Relaxed structures: BaFeO3

In BaFeO3, a fraction x of the Ba atoms was replaced by La. Every composition used one cell of 10 atoms with 2 of these sites, and the atoms and the lattice relaxed.

BaFeO3 (Pm-3m), spin-polarized, relaxed in LDA:
{"group": "Pm-3m", "cell": {"a": 3.838}, "sites": [["Ba", "1a", 0, 0, 0], ["Fe", "1b", 0.5, 0.5, 0.5], ["O", "3c", 0, 0.5, 0.5]]}

BaLaFe2O6 (Fm-3m), spin-polarized, unstable to distortion according to a learned potential, relaxed in LDA:
{"group": "Fm-3m", "cell": {"a": 7.606}, "sites": [["Ba", "4b", 0, 0, 0.5], ["Fe", "8c", 0.25, 0.25, 0.25], ["La", "4a", 0, 0, 0], ["O", "24d", 0, 0.25, 0.25]]}

LaFeO3 (Pm-3m), spin-polarized, relaxed in LDA:
{"group": "Pm-3m", "cell": {"a": 3.762}, "sites": [["Fe", "1b", 0.5, 0.5, 0.5], ["La", "1a", 0, 0, 0], ["O", "3c", 0, 0.5, 0.5]]}
